Relaxed structures: KO2Cl

In KO2Cl, one Cl atom in 8 was replaced by Se, Br or Te. All runs used one cell of 32 atoms, in which the atoms and the lattice relaxed.

KO2Cl (Cmcm), relaxed in HSE06:
{"group": "Cmcm", "cell": {"a": 6.167, "b": 6.522, "c": 7.481}, "sites": [["Cl", "4c", 0, 0.4682, 0.75], ["K", "4a", 0, 0, 0], ["O", "8g", 0.2051, 0.3285, 0.75]]}

KO2Cl (Cmcm), relaxed in r2SCAN+D3(BJ)-ATM:
{"group": "Cmcm", "cell": {"a": 6.146, "b": 6.264, "c": 7.252}, "sites": [["Cl", "4c", 0, 0.4717, 0.75], ["K", "4a", 0, 0, 0], ["O", "8g", 0.2069, 0.3237, 0.75]]}

Se substituting for Cl in KO2Cl (Cmcm), 1 in 8, spin-polarized, relaxed in HSE06:
{"group": "Fmm2", "cell": {"a": 12.424, "b": 14.926, "c": 13.059}, "sites": [["Cl", "4a", 0, 0, 0.6092], ["Cl", "8b", 0.25, 0.25, 0.3903], ["Cl", "8c", 0, 0.2491, 0.1404], ["Cl", "8d", 0.249, 0, 0.8594], ["K", "8c", 0, 0.124, 0.8759], ["K", "8c", 0, 0.1252, 0.376], ["K", "16e", 0.2467, 0.1251, 0.6241], ["O", "8d", 0.1017, 0, 0.5393], ["O", "8d", 0.1073, 0, 0.0383], ["O", "8d", 0.1478, 0, 0.7887], ["O", "8d", 0.1485, 0, 0.2902], ["O", "16e", 0.1018, 0.2489, 0.2101], ["O", "16e", 0.1481, 0.2498, 0.4601], ["Se", "4a", 0, 0, 0.1163]]}

Se substituting for Cl in KO2Cl (Cmcm), 1 in 8, spin-polarized, relaxed in PBEsol:
{"group": "Fmm2", "cell": {"a": 12.225, "b": 14.71, "c": 12.736}, "sites": [["Cl", "4a", 0, 0, 0.6082], ["Cl", "8b", 0.25, 0.25, 0.391], ["Cl", "8c", 0, 0.2475, 0.1414], ["Cl", "8d", 0.2491, 0, 0.8586], ["K", "8c", 0, 0.1235, 0.8768], ["K", "8c", 0, 0.1254, 0.376], ["K", "16e", 0.247, 0.1251, 0.624], ["O", "8d", 0.1046, 0, 0.5358], ["O", "8d", 0.1102, 0, 0.0343], ["O", "8d", 0.1452, 0, 0.7852], ["O", "8d", 0.1454, 0, 0.2867], ["O", "16e", 0.1047, 0.249, 0.2135], ["O", "16e", 0.1452, 0.2499, 0.4634], ["Se", "4a", 0, 0, 0.1162]]}

Se substituting for Cl in KO2Cl (Cmcm), 1 in 8, spin-polarized, relaxed in r2SCAN:
{"group": "Fmm2", "cell": {"a": 12.379, "b": 14.632, "c": 12.689}, "sites": [["Cl", "4a", 0, 0, 0.6093], ["Cl", "8b", 0.25, 0.25, 0.3902], ["Cl", "8c", 0, 0.2493, 0.1404], ["Cl", "8d", 0.2487, 0, 0.8597], ["K", "8c", 0, 0.1239, 0.8754], ["K", "8c", 0, 0.1254, 0.3763], ["K", "16e", 0.2473, 0.1251, 0.6243], ["O", "8d", 0.1028, 0, 0.5364], ["O", "8d", 0.1081, 0, 0.0346], ["O", "8d", 0.1468, 0, 0.7855], ["O", "8d", 0.1475, 0, 0.2877], ["O", "16e", 0.1029, 0.2492, 0.2131], ["O", "16e", 0.147, 0.2495, 0.9631], ["Se", "4a", 0, 0, 0.116]]}

Se substituting for Cl in KO2Cl (Cmcm), 1 in 8, spin-polarized, relaxed in r2SCAN+D3(BJ)-ATM:
{"group": "Fmm2", "cell": {"a": 12.374, "b": 14.458, "c": 12.555}, "sites": [["Cl", "4a", 0, 0, 0.6106], ["Cl", "8b", 0.25, 0.25, 0.3891], ["Cl", "8c", 0, 0.2496, 0.1393], ["Cl", "8d", 0.2489, 0, 0.8609], ["K", "8c", 0, 0.1238, 0.8752], ["K", "8c", 0, 0.1254, 0.3767], ["K", "16e", 0.2477, 0.1251, 0.6244], ["O", "8d", 0.1027, 0, 0.5367], ["O", "8d", 0.1079, 0, 0.0345], ["O", "8d", 0.1471, 0, 0.7856], ["O", "8d", 0.1475, 0, 0.2879], ["O", "16e", 0.1028, 0.2493, 0.213], ["O", "16e", 0.1471, 0.2492, 0.9629], ["Se", "4a", 0, 0, 0.117]]}

Br substituting for Cl in KO2Cl (Cmcm), 1 in 8, relaxed in HSE06:
{"group": "Fmm2", "cell": {"a": 12.376, "b": 14.983, "c": 13.055}, "sites": [["Br", "4a", 0, 0, 0.1183], ["Cl", "4a", 0, 0, 0.6091], ["Cl", "8b", 0.25, 0.25, 0.3903], ["Cl", "8c", 0, 0.25, 0.6407], ["Cl", "8d", 0.2489, 0, 0.3585], ["K", "8c", 0, 0.1235, 0.8774], ["K", "8c", 0, 0.1261, 0.3766], ["K", "16e", 0.2476, 0.1256, 0.6235], ["O", "8d", 0.1021, 0, 0.5392], ["O", "8d", 0.1094, 0, 0.0378], ["O", "8d", 0.1457, 0, 0.2896], ["O", "8d", 0.1494, 0, 0.7881], ["O", "16e", 0.1023, 0.2489, 0.2104], ["O", "16e", 0.1478, 0.25, 0.9602]]}

Br substituting for Cl in KO2Cl (Cmcm), 1 in 8, relaxed in PBEsol:
{"group": "Fmm2", "cell": {"a": 12.18, "b": 14.79, "c": 12.742}, "sites": [["Br", "4a", 0, 0, 0.1178], ["Cl", "4a", 0, 0, 0.6087], ["Cl", "8b", 0.25, 0.25, 0.3908], ["Cl", "8c", 0, 0.2499, 0.1412], ["Cl", "8d", 0.2486, 0, 0.3581], ["K", "8c", 0, 0.1233, 0.8774], ["K", "8c", 0, 0.1263, 0.3768], ["K", "16e", 0.2478, 0.1256, 0.6236], ["O", "8d", 0.1051, 0, 0.5363], ["O", "8d", 0.1125, 0, 0.0341], ["O", "8d", 0.1422, 0, 0.2868], ["O", "8d", 0.1469, 0, 0.785], ["O", "16e", 0.1052, 0.2485, 0.2134], ["O", "16e", 0.1449, 0.2495, 0.9632]]}

Br substituting for Cl in KO2Cl (Cmcm), 1 in 8, relaxed in r2SCAN:
{"group": "Fmm2", "cell": {"a": 12.327, "b": 14.702, "c": 12.691}, "sites": [["Br", "4a", 0, 0, 0.1175], ["Cl", "4a", 0, 0, 0.6095], ["Cl", "8b", 0.25, 0.25, 0.3904], ["Cl", "8c", 0, 0.2493, 0.6406], ["Cl", "8d", 0.2491, 0, 0.3588], ["K", "8c", 0, 0.1236, 0.8763], ["K", "8c", 0, 0.1262, 0.3772], ["K", "16e", 0.2481, 0.1256, 0.6239], ["O", "8d", 0.1033, 0, 0.5366], ["O", "8d", 0.1106, 0, 0.0334], ["O", "8d", 0.1446, 0, 0.2871], ["O", "8d", 0.1484, 0, 0.785], ["O", "16e", 0.1033, 0.249, 0.2134], ["O", "16e", 0.1466, 0.2494, 0.9633]]}

Br substituting for Cl in KO2Cl (Cmcm), 1 in 8, relaxed in r2SCAN+D3(BJ)-ATM:
{"group": "Fmm2", "cell": {"a": 12.324, "b": 14.533, "c": 12.561}, "sites": [["Br", "4a", 0, 0, 0.1184], ["Cl", "4a", 0, 0, 0.6108], ["Cl", "8b", 0.25, 0.25, 0.3892], ["Cl", "8c", 0, 0.2491, 0.6395], ["Cl", "8d", 0.249, 0, 0.36], ["K", "8c", 0, 0.1235, 0.8759], ["K", "8c", 0, 0.1262, 0.3775], ["K", "16e", 0.2483, 0.1256, 0.624], ["O", "8d", 0.1031, 0, 0.537], ["O", "8d", 0.1104, 0, 0.0332], ["O", "8d", 0.1446, 0, 0.2875], ["O", "8d", 0.1487, 0, 0.7851], ["O", "16e", 0.1032, 0.2491, 0.2132], ["O", "16e", 0.1468, 0.2493, 0.963]]}

Te substituting for Cl in KO2Cl (Cmcm), 1 in 8, spin-polarized, relaxed in HSE06:
{"group": "Fmm2", "cell": {"a": 12.511, "b": 14.95, "c": 13.101}, "sites": [["Cl", "4a", 0, 0, 0.6094], ["Cl", "8b", 0.25, 0.25, 0.3895], ["Cl", "8c", 0, 0.2487, 0.14], ["Cl", "8d", 0.2485, 0, 0.8596], ["K", "8c", 0, 0.1226, 0.8778], ["K", "8c", 0, 0.1264, 0.3796], ["K", "16e", 0.2438, 0.1257, 0.6215], ["O", "8d", 0.1008, 0, 0.5396], ["O", "8d", 0.1138, 0, 0.0367], ["O", "8d", 0.1486, 0, 0.2916], ["O", "8d", 0.1489, 0, 0.788], ["O", "16e", 0.1012, 0.2479, 0.2091], ["O", "16e", 0.1488, 0.2493, 0.4591], ["Te", "4a", 0, 0, 0.127]]}

Te substituting for Cl in KO2Cl (Cmcm), 1 in 8, spin-polarized, relaxed in PBEsol:
{"group": "Fmm2", "cell": {"a": 12.312, "b": 14.727, "c": 12.77}, "sites": [["Cl", "4a", 0, 0, 0.6085], ["Cl", "8b", 0.25, 0.25, 0.3902], ["Cl", "8c", 0, 0.2469, 0.141], ["Cl", "8d", 0.2482, 0, 0.8592], ["K", "8c", 0, 0.1222, 0.8789], ["K", "8c", 0, 0.1264, 0.3792], ["K", "16e", 0.2443, 0.1256, 0.6218], ["O", "8d", 0.1038, 0, 0.5362], ["O", "8d", 0.1168, 0, 0.0313], ["O", "8d", 0.1457, 0, 0.2881], ["O", "8d", 0.1461, 0, 0.7848], ["O", "16e", 0.104, 0.2477, 0.2126], ["O", "16e", 0.1459, 0.2494, 0.4625], ["Te", "4a", 0, 0, 0.1262]]}

Te substituting for Cl in KO2Cl (Cmcm), 1 in 8, spin-polarized, relaxed in r2SCAN:
{"group": "Fmm2", "cell": {"a": 12.467, "b": 14.656, "c": 12.742}, "sites": [["Cl", "4a", 0, 0, 0.6096], ["Cl", "8b", 0.25, 0.25, 0.3897], ["Cl", "8c", 0, 0.2497, 0.1402], ["Cl", "8d", 0.2478, 0, 0.8601], ["K", "8c", 0, 0.1228, 0.876], ["K", "8c", 0, 0.1265, 0.3802], ["K", "16e", 0.245, 0.1256, 0.6223], ["O", "8d", 0.102, 0, 0.5368], ["O", "8d", 0.1146, 0, 0.0315], ["O", "8d", 0.1477, 0, 0.7847], ["O", "8d", 0.1479, 0, 0.2893], ["O", "16e", 0.1022, 0.2483, 0.2124], ["O", "16e", 0.1477, 0.2496, 0.9623], ["Te", "4a", 0, 0, 0.1256]]}

Te substituting for Cl in KO2Cl (Cmcm), 1 in 8, spin-polarized, relaxed in r2SCAN+D3(BJ)-ATM:
{"group": "Fmm2", "cell": {"a": 12.46, "b": 14.477, "c": 12.607}, "sites": [["Cl", "4a", 0, 0, 0.6109], ["Cl", "8b", 0.25, 0.25, 0.3887], ["Cl", "8c", 0, 0.2499, 0.6392], ["Cl", "8d", 0.248, 0, 0.8611], ["K", "8c", 0, 0.1227, 0.8757], ["K", "8c", 0, 0.1267, 0.3808], ["K", "16e", 0.2453, 0.1257, 0.6225], ["O", "8d", 0.1019, 0, 0.5372], ["O", "8d", 0.1144, 0, 0.0309], ["O", "8d", 0.1476, 0, 0.2895], ["O", "8d", 0.1482, 0, 0.7845], ["O", "16e", 0.1021, 0.2484, 0.2123], ["O", "16e", 0.1478, 0.2492, 0.9622], ["Te", "4a", 0, 0, 0.1262]]}
